Crystal record: K2LiInCl6 (P4/mmm)

K2LiInCl6 was modelled from Cs2LiInI6 (P4/mmm; itself made from CsPbI3 by substitution) by replacing I by Cl, then replacing Cs by K.

The geometry is from PBEsol (GPAW, 550 eV cutoff) under symmetry constraints. Single-point runs followed with the hybrid HSE06@PBE (GPAW). Values from the machine-learned potential PET-OMat-S follow a separate relaxation.

Computing times, on virtual CPUs of a shared server
Method | k-points | One run
PBEsol (GPAW) | 5×5×3 | 2.7 min on 2 CPUs
HSE06@PBE (GPAW) | 3×3×2 | 1.9 min on 2 CPUs
PET-OMat-S | n/a | under 1 s on 1 CPU
One run is the wall time to compute the 10-atom cell from scratch, at fixed geometry with those k-points, plus any analysis of its bands, orbitals and charges, which differs between methods.

A machine-learned potential finds that this structure, once disturbed, distorts and gains at least 32 meV per atom. The HSE06@PBE k-mesh misses a band edge, which was reached by a step of 0.11 eV along the PBEsol bands.

The crystal is tetragonal (P4/mmm). Its primitive cell in extended XYZ format, in Å:
10
Lattice="3.5785 0 3.5785 3.5785 0 -3.5785 0 10.3063 0" pbc="T T T"
Li 0 5.153 0
In 0 0 0
Cl 1.789 0 -1.789
Cl 1.789 0 1.789
Cl 0 2.419 0
Cl 1.789 5.153 -1.789
Cl 1.789 5.153 1.789
Cl 0 7.888 0
K 3.579 3.222 0
K 3.579 7.084 0

Property | Method and value
Band gap (eV) | PBEsol gives 1.37, HSE06@PBE gives 2.65
Formation energy (eV/atom) | PBEsol gives −1.613, PET-OMat-S gives −1.715
Volume per atom (Å³) | PBEsol gives 26.40, PET-OMat-S gives 28.28
Bulk modulus (GPa) | PBEsol gives 23
Shear modulus (GPa) | PBEsol gives 8

In PBEsol the gap is indirect; the valence edge is mainly Cl p; the conduction edge is mainly In s and Cl p.

At 0 K, PET-OMat-S finds it unstable, with imaginary vibration at the zone centre (down to 30i cm⁻¹).